Relaxed structures: Al2GaBNP3

One point defect at a time was put into Al2GaBNP3: Ga vacancy; B interstitial; O interstitial. The perfect cell has 32 atoms. Its lattice was held, and the atoms relaxed.

A neutral Ga vacancy in Al2GaBNP3 (Amm2), 32-atom cell, relaxed in PBEsol (VASP):
{"group": "Imm2", "cell": {"a": 7.09, "b": 13.905, "c": 10.082}, "sites": [["Al", "8e", 0.2115, 0.1306, 0.7712], ["Al", "8e", 0.2117, 0.3727, 0.7652], ["B", "2a", 0, 0, 0.4724], ["B", "2b", 0, 0.5, 0.4998], ["B", "4d", 0, 0.249, 0.498], ["Ga", "2a", 0, 0, 0.9863], ["Ga", "4d", 0, 0.2527, 0.9825], ["N", "4d", 0, 0.1251, 0.8835], ["N", "4d", 0, 0.356, 0.862], ["P", "4c", 0.1576, 0, 0.6303], ["P", "4c", 0.2235, 0.5, 0.6134], ["P", "4d", 0, 0.1276, 0.3806], ["P", "4d", 0, 0.3759, 0.3895], ["P", "8e", 0.2268, 0.2488, 0.6085]]}

A neutral B interstitial in Al2GaBNP3 (Amm2), 32-atom cell, relaxed in PBEsol (VASP):
{"group": "Imm2", "cell": {"a": 7.09, "b": 13.905, "c": 10.082}, "sites": [["Al", "8e", 0.2172, 0.1245, 0.7618], ["Al", "8e", 0.2197, 0.3722, 0.7616], ["B", "2b", 0, 0.5, 0.5037], ["B", "4d", 0, 0.0565, 0.5092], ["B", "4d", 0, 0.2657, 0.4976], ["Ga", "2a", 0, 0, 0.9788], ["Ga", "2b", 0, 0.5, 0.9654], ["Ga", "4d", 0, 0.2487, 0.9774], ["N", "4d", 0, 0.1232, 0.8686], ["N", "4d", 0, 0.3735, 0.8676], ["P", "4c", 0.2242, 0, 0.6015], ["P", "4c", 0.231, 0.5, 0.6141], ["P", "4d", 0, 0.1529, 0.3827], ["P", "4d", 0, 0.3838, 0.3905], ["P", "8e", 0.2269, 0.2501, 0.608]]}

A neutral O interstitial in Al2GaBNP3 (Amm2), 32-atom cell, relaxed in PBEsol (VASP):
33
Lattice="0 -7.0902 0 6.9527 -3.5451 5.0408 -6.9527 3.5451 5.0408" pbc="T T T"
O 1.634 -5.3 2.234
Al -3.386 -5.204 2.568
Al -3.529 -2.077 2.611
Al -0.075 -2.037 2.645
Al 3.403 -2.05 2.632
Al -0.038 -5.173 2.827
Al 3.396 -5.181 2.77
N -3.468 -3.663 3.649
N -0.072 -3.56 3.782
N 3.427 -3.578 3.759
P -3.545 -0.078 3.883
P 3.408 -7.193 3.973
P -0.116 -0.106 4.002
Ga -5.268 -3.599 4.666
Ga 5.189 -3.605 4.811
Ga -1.819 -3.586 4.854
Ga 1.69 -3.578 4.863
B -5.404 0.101 4.874
B 1.666 -7.168 5.043
B 5.151 -7.148 5.018
B -1.844 -0.089 5.054
P -4.818 -1.527 5.628
P 5.382 -8.757 6.125
P -1.824 -5.549 6.142
P 1.67 -5.544 6.146
P 5.159 -5.539 6.135
P -5.297 1.617 6.119
P -1.848 -1.664 6.203
P 1.752 -1.664 6.179
Al -0.062 -1.595 7.616
Al -0.081 -5.567 7.658
N -0.082 -0.057 8.704
P -0.161 -3.544 8.889
